Relaxed structures: Cd2ZnSSe2

The amount of Cu in Cd2ZnSSe2 was varied, by putting it in place of one Zn atom (next to 1 S and 3 Se) in cells of 36 and 24 atoms. In each cell the atoms and the lattice relaxed.

Cd2ZnSSe2 (Cm), relaxed in r2SCAN (VASP):
{"group": "Cm", "cell": {"a": 15.343, "b": 4.151, "c": 10.019, "beta": 105.46}, "sites": [["Cd", "2a", 0.0547, 0, 0.6304], ["Cd", "2a", 0.1185, 0, 0.2106], ["Cd", "2a", 0.2789, 0.5, 0.5685], ["Cd", "2a", 0.3829, 0, 0.2627], ["S", "2a", 0.0719, 0.5, 0.7864], ["S", "2a", 0.2348, 0, 0.0695], ["Se", "2a", 0.0128, 0.5, 0.1367], ["Se", "2a", 0.175, 0, 0.4845], ["Se", "2a", 0.3526, 0.5, 0.8375], ["Se", "2a", 0.402, 0.5, 0.4297], ["Zn", "2a", 0.2197, 0.5, 0.9437], ["Zn", "2a", 0.448, 0, 0.888]]}

Cd2ZnSSe2 (Cm), relaxed in PBEsol (VASP):
{"group": "Cm", "cell": {"a": 15.243, "b": 4.12, "c": 9.938, "beta": 105.47}, "sites": [["Cd", "2a", 0.0548, 0, 0.6303], ["Cd", "2a", 0.1185, 0, 0.2105], ["Cd", "2a", 0.2789, 0.5, 0.5685], ["Cd", "2a", 0.3826, 0, 0.2629], ["S", "2a", 0.0721, 0.5, 0.786], ["S", "2a", 0.2348, 0, 0.0699], ["Se", "2a", 0.0127, 0.5, 0.1371], ["Se", "2a", 0.175, 0, 0.4844], ["Se", "2a", 0.3526, 0.5, 0.8377], ["Se", "2a", 0.402, 0.5, 0.4301], ["Zn", "2a", 0.2198, 0.5, 0.9437], ["Zn", "2a", 0.4481, 0, 0.8872]]}

Cu substituting for Zn (next to 1 S and 3 Se) in Cd2ZnSSe2 (Cm), 16.7% Cu, spin-polarized, relaxed in r2SCAN (VASP):
36
Lattice="-7.6884 -6.2148 0.033 7.6884 -6.2148 -0.033 -2.6587 0 9.6069" pbc="T T T"
Zn 4.146 -8.293 0.532
Zn 4.146 -4.136 0.532
Zn -3.534 -6.215 0.569
Zn 0.509 -10.341 1.072
Cu 0.496 -6.215 1.15
Zn 0.509 -2.088 1.072
Se 1.827 -8.268 1.518
Se 1.827 -4.161 1.518
Se -5.862 -6.215 1.576
S -1.667 -10.352 2.05
S -1.671 -6.215 2.025
S -1.667 -2.078 2.05
Cd -1.831 -8.266 3.531
Cd 5.869 -6.215 3.508
Cd -1.831 -4.164 3.531
Cd 2.24 -8.286 4.114
Cd 2.24 -4.143 4.114
Cd -5.428 -6.215 4.162
Se 3.627 -6.215 4.909
Se -4.056 -8.289 4.975
Se -4.056 -4.141 4.975
Se -0.014 -8.273 5.465
Se -7.69 -6.215 5.494
Se -0.014 -4.157 5.465
Cd -0.156 -10.355 7.067
Cd -0.167 -6.215 7.104
Cd -0.156 -2.075 7.067
Cd -3.911 -8.268 7.623
Cd 3.756 -6.215 7.552
Cd -3.911 -4.161 7.623
Se -2.488 -10.361 8.278
Se -2.488 -2.069 8.278
Se -2.467 -6.215 8.393
S -6.082 -8.283 8.949
S 1.616 -6.215 8.928
S -6.082 -4.147 8.949

Cu substituting for Zn (next to 1 S and 3 Se) in Cd2ZnSSe2 (Cm), 16.7% Cu, spin-polarized, relaxed in PBEsol (VASP):
36
Lattice="-7.623 -6.1662 0.0446 7.623 -6.1662 -0.0446 -2.6509 0 9.5423" pbc="T T T"
Zn 4.108 -8.23 0.523
Zn 4.108 -4.103 0.523
Zn -3.5 -6.166 0.579
Zn 0.505 -10.256 1.075
Cu 0.477 -6.166 1.148
Zn 0.505 -2.077 1.075
Se 1.802 -8.185 1.5
Se 1.802 -4.148 1.5
Se -5.811 -6.166 1.575
S -1.656 -10.271 2.044
S -1.648 -6.166 2.024
S -1.656 -2.062 2.044
Cd -1.824 -8.198 3.508
Cd 5.812 -6.166 3.474
Cd -1.824 -4.134 3.508
Cd 2.212 -8.219 4.072
Cd -5.384 -6.166 4.143
Cd 2.212 -4.113 4.072
Se -4.029 -8.23 4.943
Se 3.591 -6.166 4.871
Se -4.029 -4.103 4.943
Se -0.018 -8.211 5.422
Se -0.018 -4.121 5.422
Se -7.63 -6.166 5.467
Cd -0.162 -10.272 7.016
Cd -0.187 -6.166 7.043
Cd -0.162 -2.06 7.016
Cd 3.706 -6.166 7.495
Cd -3.889 -8.195 7.571
Cd -3.889 -4.137 7.571
Se -2.478 -10.278 8.221
Se -2.478 -2.055 8.221
Se -2.455 -6.166 8.333
S -6.041 -8.216 8.894
S 1.584 -6.166 8.855
S -6.041 -4.116 8.894
